Relaxed structures: V6CrGe

The Cr and Ge atoms of V6CrGe were arranged in different patterns on the sites that they share. All patterns used one cell of 24 atoms with 6 of these sites, and the atoms and the lattice relaxed.

V6CrGe (R-3), relaxed in r2SCAN (VASP):
{"group": "R-3", "cell": {"a": 6.656, "c": 8.155}, "sites": [["Cr", "3a", 0, 0, 0], ["Ge", "3b", 0, 0, 0.5], ["V", "18f", 0.0053, 0.2526, 0.7527]]}

V6CrGe (R-3), relaxed in PBEsol (GPAW):
{"group": "R-3", "cell": {"a": 6.627, "c": 8.119}, "sites": [["Cr", "3a", 0, 0, 0], ["Ge", "3b", 0, 0, 0.5], ["V", "18f", 0.0053, 0.2526, 0.7527]]}

V6CrGe (P3), relaxed in PBEsol (GPAW):
{"group": "P3", "cell": {"a": 6.637, "c": 8.112}, "sites": [["Cr", "1a", 0, 0, 0.0036], ["Cr", "1a", 0, 0, 0.5019], ["Cr", "1b", "1/3", "2/3", 0.6709], ["Ge", "1b", "1/3", "2/3", 0.1697], ["Ge", "1c", "2/3", "1/3", 0.3358], ["Ge", "1c", "2/3", "1/3", 0.8363], ["V", "3d", 0.0025, 0.2473, 0.752], ["V", "3d", 0.0847, 0.4145, 0.4227], ["V", "3d", 0.0849, 0.6699, 0.9155], ["V", "3d", 0.2457, 0.2438, 0.2546], ["V", "3d", 0.4075, 0.081, 0.0854], ["V", "3d", 0.41, 0.333, 0.5862]]}

V6CrGe (P-3), relaxed in PBEsol (GPAW):
{"group": "P-3", "cell": {"a": 6.627, "c": 8.135}, "sites": [["Cr", "1b", 0, 0, 0.5], ["Cr", "2d", "1/3", "2/3", 0.6693], ["Ge", "1a", 0, 0, 0], ["Ge", "2d", "1/3", "2/3", 0.167], ["V", "6g", 0.0044, 0.2511, 0.7459], ["V", "6g", 0.0815, 0.4154, 0.4199], ["V", "6g", 0.0848, 0.6664, 0.9133]]}
